Crystal record: CSn2Pb (Pmn21)

CSn2Pb was built from GeSi3 (Pmmn; itself made from Si by substitution) by replacing Si by Pb, then replacing Ge by C, then replacing 66.7% of the Pb by Sn in an ordered pattern.

Method
The geometry is from r2SCAN (VASP, 520 eV cutoff) under symmetry constraints. Values from PBEsol (Quantum ESPRESSO) and the machine-learned potential PET-OMat-S follow a separate relaxation.

Computing times, on virtual CPUs of a shared Intel Xeon server
Method | k-points | One run
r2SCAN (VASP) | 11×5×5 | not given
r2SCAN (GPAW) | 11×5×5 | 3.8 min on 8 CPUs
PBEsol (Quantum ESPRESSO) | 11×5×5 | not given
rSCAN (VASP) | 11×5×5 | not given
OFR2 (VASP) | 11×5×5 | not given
HSE06 (VASP) | 12×6×6 | not given
PET-OMat-S | n/a | under 1 s on 1 CPU
One run is the wall time to compute the 8-atom cell from scratch, at fixed geometry with those k-points, plus any analysis of its bands, orbitals and charges, which differs between methods. HSE06 (VASP) takes its exact exchange from every second k-point along each axis.

A machine-learned potential finds that this structure, once disturbed, distorts and gains at least 5 meV per atom. The formation energy's elemental references include diamond-cubic C. The density of states is a broadened average over interpolated bands, and can be 20% or more from the value at the Fermi level itself.

Properties
Method | Formation energy (eV/atom) | Volume per atom (Å³) | Density of states within 0.4 eV of E_F (states/eV per atom)
r2SCAN | 0.659 | 26.41 | 0.38
PBEsol | 0.670 | 25.87 | 0.40
PET-OMat-S | 0.649 | 26.91 | n/a

It has no band gap in r2SCAN. It has none in HSE06 either. r2SCAN-L in the program VASP has no result, as it failed a test of convergence.

Stability
At 0 K, PET-OMat-S finds a vibration that is very soft or unstable. In r2SCAN it is unstable against its elements.

Structure
Orthorhombic, Pmn21 (No. 31), with a = 3.534 Å, b = 7.117 Å, c = 8.402 Å
Pb 2a (0, 0.827, 0.240)
Sn 2a (0, 0.516, 0.501), 2a (0, 0.797, 0.761)
C 2a (0, 0.666, 0.997)